Relaxed structures: HfTa2C3

Films of HfTa2C3 with (001) faces were cut to different thicknesses. Each has the bulk's composition, and bare surfaces. The in-plane lattice was held at the bulk's, and all atoms relaxed.

HfTa2C3 (I4/mmm), relaxed in rev-vdW-DF2 (CP2K):
{"group": "I4/mmm", "cell": {"a": 3.182, "c": 13.481}, "sites": [["C", "2b", 0, 0, 0.5], ["C", "4e", 0, 0, 0.1689], ["Hf", "2a", 0, 0, 0], ["Ta", "4e", 0, 0, 0.3336]]}

The (001) surface of HfTa2C3 (I4/mmm), 6.7 Å film, relaxed in r2SCAN (VASP):
6
Lattice="3.1958 0 0 0 3.1958 0 0 0 17.5427" pbc="T T F"
C 1.598 1.598 6.444
Ta 0 0 6.662
C 0 0 8.771
Hf 1.598 1.598 8.771
Ta 0 0 10.881
C 1.598 1.598 11.098

The (001) surface of HfTa2C3 (I4/mmm), 6.7 Å film, relaxed in rev-vdW-DF2 (CP2K):
6
Lattice="3.1821 0 0 0 3.1821 0 0 0 17.5427" pbc="T T F"
C 1.591 1.591 6.457
Ta 0 0 6.663
C 0 0 8.771
Hf 1.591 1.591 8.771
Ta 0 0 10.879
C 1.591 1.591 11.085

The (001) surface of HfTa2C3 (I4/mmm), 13.5 Å film, relaxed in r2SCAN (VASP):
12
Lattice="3.1958 0 0 0 3.1958 0 0 0 24.2743" pbc="T T F"
C 1.598 1.598 6.443
Ta 0 0 6.637
C 0 0 8.73
Hf 1.598 1.598 8.791
Ta 0 0 10.993
C 1.598 1.598 11.047
C 0 0 13.227
Ta 1.598 1.598 13.281
Hf 0 0 15.483
C 1.598 1.598 15.544
Ta 1.598 1.598 17.637
C 0 0 17.831

The (001) surface of HfTa2C3 (I4/mmm), 13.5 Å film, relaxed in rev-vdW-DF2 (CP2K):
12
Lattice="3.1821 0 0 0 3.1821 0 0 0 24.2743" pbc="T T F"
C 1.591 1.591 6.465
Ta 0 0 6.65
C 0 0 8.742
Hf 1.591 1.591 8.806
Ta 0 0 11.002
C 1.591 1.591 11.051
C 0 0 13.223
Ta 1.591 1.591 13.272
Hf 0 0 15.469
C 1.591 1.591 15.532
Ta 1.591 1.591 17.624
C 0 0 17.809

The (001) surface of HfTa2C3 (I4/mmm), 20.2 Å film, relaxed in r2SCAN (VASP):
18
Lattice="3.1958 0 0 0 3.1958 0 0 0 31.0059" pbc="T T F"
C 1.598 1.598 6.434
Ta 0 0 6.619
C 0 0 8.704
Hf 1.598 1.598 8.781
Ta 0 0 10.988
C 1.598 1.598 11.031
C 0 0 13.216
Ta 1.598 1.598 13.253
Hf 0 0 15.503
C 1.598 1.598 15.503
C 0 0 17.789
Ta 1.598 1.598 17.753
Ta 0 0 20.018
C 1.598 1.598 19.975
Hf 1.598 1.598 22.225
C 0 0 22.302
Ta 0 0 24.387
C 1.598 1.598 24.572

The (001) surface of HfTa2C3 (I4/mmm), 20.2 Å film, relaxed in rev-vdW-DF2 (CP2K):
18
Lattice="3.1821 0 0 0 3.1821 0 0 0 31.0059" pbc="T T F"
C 1.591 1.591 6.468
Ta 0 0 6.645
C 0 0 8.73
Hf 1.591 1.591 8.806
Ta 0 0 11.007
C 1.591 1.591 11.048
C 0 0 13.225
Ta 1.591 1.591 13.261
Hf 0 0 15.503
C 1.591 1.591 15.503
Ta 1.591 1.591 17.744
C 0 0 17.781
Ta 0 0 19.999
C 1.591 1.591 19.958
Hf 1.591 1.591 22.2
C 0 0 22.276
Ta 0 0 24.361
C 1.591 1.591 24.538
